Relaxed structures: Sr2ScAuO6

Hydrostatic pressure was applied to Sr2ScAuO6. The atoms and the lattice relaxed at each pressure.

Sr2ScAuO6 (Fm-3m), unstable to distortion according to a learned potential, relaxed in HSE06 (VASP):
{"group": "Fm-3m", "cell": {"a": 8.022}, "sites": [["Au", "4a", 0, 0, 0], ["O", "24e", 0, 0, 0.2444], ["Sc", "4b", 0, 0, 0.5], ["Sr", "8c", 0.25, 0.25, 0.25]]}

Sr2ScAuO6 (Fm-3m), unstable to distortion according to a learned potential, relaxed in PBEsol (Quantum ESPRESSO):
{"group": "Fm-3m", "cell": {"a": 7.982}, "sites": [["Au", "4a", 0, 0, 0], ["O", "24e", 0, 0, 0.2455], ["Sc", "4b", 0, 0, 0.5], ["Sr", "8c", 0.25, 0.25, 0.25]]}

Sr2ScAuO6 (Fm-3m), unstable to distortion according to a learned potential, relaxed in SCAN (VASP):
{"group": "Fm-3m", "cell": {"a": 8.021}, "sites": [["Au", "4a", 0, 0, 0], ["O", "24e", 0, 0, 0.2449], ["Sc", "4b", 0, 0, 0.5], ["Sr", "8c", 0.25, 0.25, 0.25]]}

Sr2ScAuO6 (Fm-3m), at 3 GPa, relaxed in HSE06 (VASP):
{"group": "Fm-3m", "cell": {"a": 7.974}, "sites": [["Au", "4a", 0, 0, 0], ["O", "24e", 0, 0, 0.2447], ["Sc", "4b", 0, 0, 0.5], ["Sr", "8c", 0.25, 0.25, 0.25]]}

Sr2ScAuO6 (Fm-3m), at 3 GPa, relaxed in PBEsol (Quantum ESPRESSO):
{"group": "Fm-3m", "cell": {"a": 7.934}, "sites": [["Au", "4a", 0, 0, 0], ["O", "24e", 0, 0, 0.2457], ["Sc", "4b", 0, 0, 0.5], ["Sr", "8c", 0.25, 0.25, 0.25]]}

Sr2ScAuO6 (Fm-3m), at 3 GPa, relaxed in r2SCAN (VASP):
{"group": "Fm-3m", "cell": {"a": 8.001}, "sites": [["Au", "4a", 0, 0, 0], ["O", "24e", 0, 0, 0.2456], ["Sc", "4b", 0, 0, 0.5], ["Sr", "8c", 0.25, 0.25, 0.25]]}

Sr2ScAuO6 (Fm-3m), at 3 GPa, relaxed in SCAN (VASP):
{"group": "Fm-3m", "cell": {"a": 7.975}, "sites": [["Au", "4a", 0, 0, 0], ["O", "24e", 0, 0, 0.2451], ["Sc", "4b", 0, 0, 0.5], ["Sr", "8c", 0.25, 0.25, 0.25]]}

Sr2ScAuO6 (Fm-3m), at 6 GPa, relaxed in HSE06 (VASP):
{"group": "Fm-3m", "cell": {"a": 7.929}, "sites": [["Au", "4a", 0, 0, 0], ["O", "24e", 0, 0, 0.2449], ["Sc", "4b", 0, 0, 0.5], ["Sr", "8c", 0.25, 0.25, 0.25]]}

Sr2ScAuO6 (Fm-3m), at 6 GPa, relaxed in PBEsol (Quantum ESPRESSO):
{"group": "Fm-3m", "cell": {"a": 7.889}, "sites": [["Au", "4a", 0, 0, 0], ["O", "24e", 0, 0, 0.2459], ["Sc", "4b", 0, 0, 0.5], ["Sr", "8c", 0.25, 0.25, 0.25]]}

Sr2ScAuO6 (Fm-3m), at 6 GPa, relaxed in r2SCAN (VASP):
{"group": "Fm-3m", "cell": {"a": 7.956}, "sites": [["Au", "4a", 0, 0, 0], ["O", "24e", 0, 0, 0.2458], ["Sc", "4b", 0, 0, 0.5], ["Sr", "8c", 0.25, 0.25, 0.25]]}

Sr2ScAuO6 (Fm-3m), at 6 GPa, relaxed in SCAN (VASP):
{"group": "Fm-3m", "cell": {"a": 7.933}, "sites": [["Au", "4a", 0, 0, 0], ["O", "24e", 0, 0, 0.2453], ["Sc", "4b", 0, 0, 0.5], ["Sr", "8c", 0.25, 0.25, 0.25]]}

Sr2ScAuO6 (Fm-3m), at 9 GPa, relaxed in HSE06 (VASP):
{"group": "Fm-3m", "cell": {"a": 7.888}, "sites": [["Au", "4a", 0, 0, 0], ["O", "24e", 0, 0, 0.2451], ["Sc", "4b", 0, 0, 0.5], ["Sr", "8c", 0.25, 0.25, 0.25]]}

Sr2ScAuO6 (Fm-3m), at 9 GPa, relaxed in PBEsol (Quantum ESPRESSO):
{"group": "Fm-3m", "cell": {"a": 7.848}, "sites": [["Au", "4a", 0, 0, 0], ["O", "24e", 0, 0, 0.2461], ["Sc", "4b", 0, 0, 0.5], ["Sr", "8c", 0.25, 0.25, 0.25]]}

Sr2ScAuO6 (Fm-3m), at 9 GPa, relaxed in r2SCAN (VASP):
{"group": "Fm-3m", "cell": {"a": 7.914}, "sites": [["Au", "4a", 0, 0, 0], ["O", "24e", 0, 0, 0.2459], ["Sc", "4b", 0, 0, 0.5], ["Sr", "8c", 0.25, 0.25, 0.25]]}

Sr2ScAuO6 (Fm-3m), at 9 GPa, relaxed in SCAN (VASP):
{"group": "Fm-3m", "cell": {"a": 7.894}, "sites": [["Au", "4a", 0, 0, 0], ["O", "24e", 0, 0, 0.2454], ["Sc", "4b", 0, 0, 0.5], ["Sr", "8c", 0.25, 0.25, 0.25]]}
